Relaxed structures: HfTa3Si2

In HfTa3Si2, a fraction x of the Si atoms was replaced by Ge. Every composition used one cell of 12 atoms with 4 of these sites, and the atoms and the lattice relaxed.

HfTa3Si2 (Fmm2), relaxed in PBEsol (VASP):
{"group": "Fmm2", "cell": {"a": 5.064, "b": 8.854, "c": 8.73}, "sites": [["Hf", "4a", 0, 0, 0.9994], ["Si", "8b", 0.25, 0.25, 0.0927], ["Ta", "4a", 0, 0, 0.6754], ["Ta", "8c", 0, 0.1608, 0.342]]}

Hf2Ta6Si3Ge (C2), relaxed in PBEsol (VASP):
{"group": "C2", "cell": {"a": 8.867, "b": 8.75, "c": 5.096, "beta": 90.03}, "sites": [["Ge", "2b", 0, 0.8427, 0.5], ["Hf", "4c", 0.2481, 0.249, 0.2488], ["Si", "2a", 0, 0.3423, 0], ["Si", "2a", 0, 0.843, 0], ["Si", "2b", 0, 0.3428, 0.5], ["Ta", "4c", 0.0898, 0.0948, 0.7524], ["Ta", "4c", 0.0901, 0.5892, 0.2467], ["Ta", "4c", 0.2469, 0.4259, 0.7532]]}

HfTa3SiGe (C2), relaxed in r2SCAN (VASP):
{"group": "C2", "cell": {"a": 5.147, "b": 8.822, "c": 5.149, "beta": 119.92}, "sites": [["Ge", "2b", 0, 0.9079, 0.5], ["Hf", "2a", 0, 0.0011, 0], ["Si", "2b", 0, 0.4069, 0.5], ["Ta", "2a", 0, 0.3237, 0], ["Ta", "4c", 0.1582, 0.6581, 0.319]]}

HfTa3SiGe (C2), relaxed in PBEsol (VASP):
{"group": "C2", "cell": {"a": 5.129, "b": 8.768, "c": 5.124, "beta": 119.97}, "sites": [["Ge", "2b", 0, 0.9077, 0.5], ["Hf", "2a", 0, 0.0015, 0], ["Si", "2b", 0, 0.4068, 0.5], ["Ta", "2a", 0, 0.3237, 0], ["Ta", "4c", 0.1581, 0.658, 0.3184]]}

Hf2Ta6SiGe3 (C2), relaxed in PBEsol (VASP):
{"group": "C2", "cell": {"a": 8.885, "b": 8.781, "c": 5.169, "beta": 90.03}, "sites": [["Ge", "2a", 0, 0.3424, 0], ["Ge", "2a", 0, 0.8433, 0], ["Ge", "2b", 0, 0.8425, 0.5], ["Hf", "4c", 0.2481, 0.2481, 0.2512], ["Si", "2b", 0, 0.3427, 0.5], ["Ta", "4c", 0.0917, 0.095, 0.7462], ["Ta", "4c", 0.092, 0.589, 0.2525], ["Ta", "4c", 0.2466, 0.4268, 0.7464]]}

HfTa3Ge2 (Fmm2), relaxed in r2SCAN (VASP):
{"group": "Fmm2", "cell": {"a": 5.232, "b": 8.939, "c": 8.85}, "sites": [["Ge", "8b", 0.25, 0.25, 0.0926], ["Hf", "4a", 0, 0, 0.998], ["Ta", "4a", 0, 0, 0.6774], ["Ta", "8c", 0, 0.1573, 0.3419]]}

HfTa3Ge2 (Fmm2), relaxed in PBEsol (VASP):
{"group": "Fmm2", "cell": {"a": 5.213, "b": 8.888, "c": 8.789}, "sites": [["Ge", "8b", 0.25, 0.25, 0.0927], ["Hf", "4a", 0, 0, 0.9976], ["Ta", "4a", 0, 0, 0.6773], ["Ta", "8c", 0, 0.157, 0.342]]}
